Computed properties of CsGaP (Immm)

The starting structure is a calculated one from the Alexandria database (agm003610610).

Structure relaxed by r2SCAN in our DFT code. Also run on that structure: MGGAC (VASP). Relaxed separately: PBEsol (our DFT code) and the machine-learned potential PET-OMAD-S.

Computing times, on virtual CPUs of a shared AMD EPYC server
Method | k-points | One run
r2SCAN (our DFT code) | 9×9×9 | 2.1 min on 1 CPU
r2SCAN (VASP) | 9×9×9 | not given
PBEsol (our DFT code) | 9×9×9 | 80 s on 1 CPU
MGGAC (VASP) | 9×9×9 | not given
r2SCAN+D3(BJ)-ATM+SOC (our DFT code) | 9×9×9 | 2.1 min on 2 CPUs
HSE06 (our DFT code) | 9×9×9 | 39 s on 16 CPUs
PET-OMAD-S | n/a | under 1 s on 1 CPU
One run is the wall time to compute the 6-atom cell from scratch, at fixed geometry with those k-points, plus any analysis of its bands, orbitals and charges, which differs between methods.

The formation energy's elemental references include orthorhombic P. MGGAC is a meta-GGA whose exchange comes from a model hole and depends on the kinetic energy density alone. The density of states is a broadened average over interpolated bands, and can be 20% or more from the value at the Fermi level itself.

The crystal is orthorhombic (Immm). Its primitive cell in JSON:
{"lattice_angstrom": [[3.8401, 0.0, 0.0], [1.9201, 4.8359, -5.3521], [-1.9201, 4.8359, 5.3521]], "species": ["P", "P", "Ga", "Ga", "Cs", "Cs"], "fractional": [[0.5, 0.7598, 0.7598], [0.5, 0.2402, 0.2402], [0.0, 0.3714, 0.3714], [0.0, 0.6286, 0.6286], [0.1944, 0.8056, 0.1944], [0.8056, 0.1944, 0.8056]]}

Band gap (eV): r2SCAN gives 0.00, PBEsol gives 0.00, MGGAC gives 0.19
Formation energy (eV/atom): r2SCAN gives −0.494, PBEsol gives −0.364, PET-OMAD-S gives −0.379
Volume per atom (Å³): r2SCAN gives 33.13, PBEsol gives 31.57, PET-OMAD-S gives 31.53
Bulk modulus (GPa): PBEsol gives 23, PET-OMAD-S gives 22
Density of states at E_F (states/eV per atom): r2SCAN gives 0.22, PBEsol gives 0.29
Shear modulus (GPa): PBEsol gives 14, PET-OMAD-S gives 14

It has no band gap in r2SCAN, and the states at the Fermi level are mainly Ga p and P p.

At 0 K, PBEsol finds no imaginary vibration at the zone centre.